Crystal record: PbSiP2 (I-42d)

PbSiP2 was built from CdSiP2 (I-42d) by replacing Cd by Pb.

How was it computed?
The geometry is from r2SCAN (our DFT code, 500 eV cutoff) under symmetry constraints. Single-point runs followed with RPA@r2SCAN (VASP). Values from the hybrid HSE06 (our DFT code) and PBEsol (our DFT code) follow a separate relaxation.

Computing times, on virtual CPUs of a shared AMD EPYC server
Method | k-points | One run
r2SCAN (our DFT code) | 8×8×8 | 68 s on 1 CPU
r2SCAN (VASP) | 8×8×8 | not given
PBEsol (our DFT code) | 8×8×8 | 46 s on 1 CPU
SCAN+rVV10 (VASP) | 8×8×8 | not given
LAK (VASP) | 8×8×8 | not given
HSE06 (our DFT code) | 8×8×8 | 67 s on 8 CPUs
HISS (our DFT code) | 8×8×8 | 61 s on 8 CPUs
RPA@r2SCAN (VASP) | n/a | not given
One run is the wall time to compute the 8-atom cell from scratch, at fixed geometry with those k-points, plus any analysis of its bands, orbitals and charges, which differs between methods. The RPA's time for a cell covers about twenty starts of its program, on the primitive cell and several k-meshes, which count as one run.

The cell's proportions changed by 61% as it relaxed. A machine-learned potential finds that this structure, once disturbed, distorts and gains at least 22 meV per atom. Spin-orbit coupling is left out of the properties listed below, though the crystal holds Pb. The formation energy's elemental references include orthorhombic P. The RPA's numerical error is about 5 meV per atom in a crystal with a clear gap and 15 in one without, or at times three times that, so it doesn't resolve smaller differences.

Where are the atoms?
The crystal is tetragonal (I-42d). Its primitive cell in POSCAR format:
PbSiP2
1.0
-3.3466 3.3466 4.0496
3.3466 -3.3466 4.0496
3.3466 3.3466 -4.0496
Si P Pb
2 4 2
Direct
0.25 0.75 0.5
0.5 0.5 0
0.5399 0.625 0.4149
0.375 0.7899 0.9149
0.2101 0.125 0.5851
0.875 0.4601 0.0851
0.75 0.25 0.5
0 0 0

What does the calculation predict?
Method | Band gap (eV) | Formation energy (eV/atom) | Volume per atom (Å³) | Highest phonon at Γ (cm⁻¹)
r2SCAN | 0.08 | −0.069 | 22.68 | 491
HSE06 | 0.32 | −0.026 | 22.44 | 505
PBEsol | 0.05 | −0.026 | 21.78 | 492
RPA@r2SCAN | n/a | −0.035 | n/a | n/a

What is known of its stability?
At 0 K, r2SCAN finds no imaginary vibration at the zone centre, though PBEsol finds it unstable against strain.